Tetragonal Sr2CaSbBr3 from first principles

The starting structure is a calculated one from the Open Quantum Materials Database.

Method
r2SCAN: meta-GGA DFT (our DFT code), gave the structure
HSE06: hybrid DFT (VASP), at the r2SCAN geometry
PBEsol: plane-wave DFT (our DFT code), relaxed for itself
PET-OMAD-S: machine-learned potential, relaxed for itself

Computing times, on virtual CPUs of a shared AMD EPYC server
Method | k-points | One run
r2SCAN (our DFT code) | 4×4×4 | 32 s on 1 CPU
PBEsol (our DFT code) | 4×4×4 | 16 s on 1 CPU
rMGGAC (VASP) | 4×4×4 | not given
r2SCAN+D4 (our DFT code) | 4×4×4 | 27 s on 1 CPU
HSE06 (VASP) | 3×3×3 | not given
HISS (our DFT code) | 3×3×3 | 40 s on 1 CPU
PET-OMAD-S | n/a | under 1 s on 1 CPU
One run is the wall time to compute the 7-atom cell from scratch, at fixed geometry with those k-points, plus any analysis of its bands, orbitals and charges, which differs between methods.

Spin-orbit coupling is left out of the properties listed below, though the crystal holds Sb. The formation energy's elemental references include the Br2 molecule. A review of the runs doubts the band gap, harmonic-mean electron mass and harmonic-mean hole mass from rMGGAC (VASP), as the run may have ended in a false, metastable or unconverged electronic or spin state.

Structure
The crystal is tetragonal, P4/mmm (No. 123), with a = 6.392 Å, c = 6.216 Å. Its sites are Ca 1a (0, 0, 0); Br 1d (1/2, 1/2, 1/2), 2f (0, 1/2, 0); Sr 2e (0, 1/2, 1/2); Sb 1b (0, 0, 1/2). Sr has 4 Br at 3.11 to 3.20 and 2 Sb at 3.20 Å; Ca has 4 Br at 3.20 and 2 Sb at 3.11 Å.

Properties
Property | Method and value
Band gap (eV) | r2SCAN gives 1.83, HSE06 gives 2.23, PBEsol gives 1.33
Formation energy (eV/atom) | r2SCAN gives −2.074, PBEsol gives −1.831, PET-OMAD-S gives −1.816
Volume per atom (Å³) | r2SCAN gives 36.29, PBEsol gives 34.92, PET-OMAD-S gives 34.94
Mean static permittivity | r2SCAN gives 15.2, PBEsol gives 16.1
Bulk modulus (GPa) | PBEsol gives 30, PET-OMAD-S gives 29
Harmonic-mean electron mass (m_e) | r2SCAN gives 0.421, PBEsol gives 0.378
Harmonic-mean hole mass (m_e) | r2SCAN gives 0.36, PBEsol gives 0.29

In r2SCAN the gap is direct; the valence edge is mainly Sb p; the conduction edge is mainly Sr d and Ca d.

Stability
At 0 K, r2SCAN finds no imaginary vibration at the zone centre.